Relaxed structures: GeSi5

Films of GeSi5 with (010) faces were cut to different thicknesses. Hydrogen caps every broken bond. Indices refer to the conventional cell of the ordered crystal (Imm2). On the cubic axes of the simpler crystal in which Si and Ge aren't told apart, (010) is of the type {110}. The in-plane lattice was held at the bulk's, and all atoms relaxed.

The (010) surface of GeSi5 (Imm2), 5.8 Å film, hydrogen-capped, relaxed in PBEsol (VASP):
10
Lattice="3.8698 0 0 0 5.4664 0 0 0 19.3062" pbc="T T F"
H 0 1.842 6.527
H 1.935 4.961 6.495
Si 0 2.747 7.733
Si 1.935 4.076 7.715
Ge 1.935 0.004 9.653
Si 0 1.403 9.653
Si 0 2.747 11.573
Si 1.935 4.076 11.591
H 0 1.842 12.779
H 1.935 4.961 12.811

The (010) surface of GeSi5 (Imm2), 11.6 Å film, hydrogen-capped, relaxed in PBEsol (VASP):
16
Lattice="3.8698 0 0 0 5.4664 0 0 0 25.1153" pbc="T T F"
H 0 1.841 6.533
H 1.935 4.957 6.497
Si 0 2.746 7.74
Si 1.935 4.074 7.719
Ge 1.935 0.003 9.661
Si 0 1.403 9.664
Si 0 2.737 11.597
Si 1.935 4.085 11.617
Si 1.935 0.003 13.518
Si 0 1.352 13.498
Ge 0 2.736 15.455
Si 1.935 4.137 15.452
Si 1.935 0.013 17.375
Si 0 1.341 17.396
H 0 2.224 18.618
H 1.935 4.574 18.582

The (010) surface of GeSi5 (Imm2), 17.4 Å film, hydrogen-capped, relaxed in PBEsol (VASP):
22
Lattice="3.8698 0 0 0 5.4664 0 0 0 30.9244" pbc="T T F"
H 0 1.84 6.537
H 1.935 4.956 6.502
Si 0 2.745 7.744
Si 1.935 4.073 7.724
Ge 1.935 0.002 9.665
Si 0 1.402 9.668
Si 0 2.736 11.602
Si 1.935 4.084 11.622
Si 1.935 0.003 13.524
Si 0 1.35 13.503
Ge 0 2.736 15.462
Si 1.935 4.138 15.462
Si 1.935 0.003 17.4
Si 0 1.35 17.421
Si 0 2.736 19.323
Si 1.935 4.084 19.302
Ge 1.935 0.002 21.259
Si 0 1.402 21.257
Si 0 2.745 23.181
Si 1.935 4.073 23.201
H 0 1.84 24.388
H 1.935 4.956 24.423
